Relaxed structures: IrCuIn4

One point defect at a time was put into IrCuIn4: Cu vacancy; In-on-Cu antisite; Ir vacancy. The perfect cell has 24 atoms. Its lattice was held, and the atoms relaxed.

IrCuIn4 (P4/mmm), relaxed in r2SCAN+rVV10:
{"group": "P4/mmm", "cell": {"a": 4.458, "c": 6.286}, "sites": [["Cu", "1d", 0.5, 0.5, 0.5], ["In", "4i", 0, 0.5, 0.2511], ["Ir", "1a", 0, 0, 0]]}

A neutral Cu vacancy in IrCuIn4 (P4/mmm), 24-atom cell, relaxed in r2SCAN:
{"group": "I4/mmm", "cell": {"a": 8.962, "c": 12.632}, "sites": [["Cu", "2b", 0, 0, 0.5], ["Cu", "4c", 0, 0.5, 0], ["In", "16n", 0, 0.2488, 0.3754], ["In", "16n", 0, 0.2497, 0.1234], ["Ir", "8f", 0.25, 0.25, 0.25]]}

A neutral Cu vacancy in IrCuIn4 (P4/mmm), 24-atom cell, relaxed in PBEsol:
{"group": "I4/mmm", "cell": {"a": 8.92, "c": 12.547}, "sites": [["Cu", "2b", 0, 0, 0.5], ["Cu", "4c", 0, 0.5, 0], ["In", "16n", 0, 0.2487, 0.1228], ["In", "16n", 0, 0.2492, 0.3755], ["Ir", "8f", 0.25, 0.25, 0.25]]}

A neutral Cu vacancy in IrCuIn4 (P4/mmm), 24-atom cell, relaxed in r2SCAN+rVV10:
{"group": "I4/mmm", "cell": {"a": 8.916, "c": 12.572}, "sites": [["Cu", "2b", 0, 0, 0.5], ["Cu", "4c", 0, 0.5, 0], ["In", "16n", 0, 0.2488, 0.1228], ["In", "16n", 0, 0.2492, 0.3756], ["Ir", "8f", 0.25, 0.25, 0.25]]}

A neutral In-on-Cu antisite in IrCuIn4 (P4/mmm), 24-atom cell, relaxed in r2SCAN:
{"group": "I4/mmm", "cell": {"a": 8.962, "c": 12.632}, "sites": [["Cu", "2b", 0, 0, 0.5], ["Cu", "4c", 0, 0.5, 0], ["In", "2a", 0, 0, 0], ["In", "16n", 0, 0.2455, 0.3771], ["In", "16n", 0, 0.2674, 0.1316], ["Ir", "8f", 0.25, 0.25, 0.25]]}

A neutral In-on-Cu antisite in IrCuIn4 (P4/mmm), 24-atom cell, relaxed in PBEsol:
{"group": "I4/mmm", "cell": {"a": 8.92, "c": 12.547}, "sites": [["Cu", "2b", 0, 0, 0.5], ["Cu", "4c", 0, 0.5, 0], ["In", "2a", 0, 0, 0], ["In", "16n", 0, 0.2456, 0.3773], ["In", "16n", 0, 0.2674, 0.1312], ["Ir", "8f", 0.25, 0.25, 0.25]]}

A neutral In-on-Cu antisite in IrCuIn4 (P4/mmm), 24-atom cell, relaxed in r2SCAN+rVV10:
{"group": "I4/mmm", "cell": {"a": 8.916, "c": 12.572}, "sites": [["Cu", "2b", 0, 0, 0.5], ["Cu", "4c", 0, 0.5, 0], ["In", "2a", 0, 0, 0], ["In", "16n", 0, 0.2456, 0.3773], ["In", "16n", 0, 0.2672, 0.1312], ["Ir", "8f", 0.25, 0.25, 0.25]]}

A neutral Ir vacancy in IrCuIn4 (P4/mmm), 24-atom cell, relaxed in r2SCAN:
{"group": "I4/mmm", "cell": {"a": 8.962, "c": 12.632}, "sites": [["Cu", "8f", 0.25, 0.25, 0.25], ["In", "16n", 0, 0.2479, 0.1247], ["In", "16n", 0, 0.2501, 0.3754], ["Ir", "2b", 0, 0, 0.5], ["Ir", "4c", 0, 0.5, 0]]}

A neutral Ir vacancy in IrCuIn4 (P4/mmm), 24-atom cell, relaxed in PBEsol:
{"group": "I4/mmm", "cell": {"a": 8.92, "c": 12.547}, "sites": [["Cu", "8f", 0.25, 0.25, 0.25], ["In", "16n", 0, 0.2468, 0.1243], ["In", "16n", 0, 0.2502, 0.3749], ["Ir", "2b", 0, 0, 0.5], ["Ir", "4c", 0, 0.5, 0]]}

A neutral Ir vacancy in IrCuIn4 (P4/mmm), 24-atom cell, relaxed in r2SCAN+rVV10:
{"group": "I4/mmm", "cell": {"a": 8.916, "c": 12.572}, "sites": [["Cu", "8f", 0.25, 0.25, 0.25], ["In", "16n", 0, 0.2467, 0.1243], ["In", "16n", 0, 0.2503, 0.3749], ["Ir", "2b", 0, 0, 0.5], ["Ir", "4c", 0, 0.5, 0]]}
